Relaxed structures: Ti3VCo4

In Ti3VCo4, every V atom was replaced by Nb or Ta. Each began in the structure of Ti3VCo4, and the atoms and the lattice relaxed within its symmetry.

Ti3VCo4 (P4/mmm), spin-polarized, relaxed in PBEsol (VASP):
{"group": "P4/mmm", "cell": {"a": 2.927, "c": 11.608}, "sites": [["Co", "2h", 0.5, 0.5, 0.1269], ["Co", "2h", 0.5, 0.5, 0.3804], ["Ti", "1a", 0, 0, 0], ["Ti", "2g", 0, 0, 0.2534], ["V", "1b", 0, 0, 0.5]]}

Ti3VCo4 (P4/mmm), spin-polarized, relaxed in optPBE-vdW (VASP):
{"group": "P4/mmm", "cell": {"a": 2.973, "c": 11.786}, "sites": [["Co", "2h", 0.5, 0.5, 0.1272], ["Co", "2h", 0.5, 0.5, 0.3798], ["Ti", "1a", 0, 0, 0], ["Ti", "2g", 0, 0, 0.2544], ["V", "1b", 0, 0, 0.5]]}

Ti3TaCo4 (P4/mmm), relaxed in optPBE-vdW (VASP):
{"group": "P4/mmm", "cell": {"a": 2.939, "c": 12.375}, "sites": [["Co", "2h", 0.5, 0.5, 0.1197], ["Co", "2h", 0.5, 0.5, 0.3536], ["Ta", "1b", 0, 0, 0.5], ["Ti", "1a", 0, 0, 0], ["Ti", "2g", 0, 0, 0.2437]]}
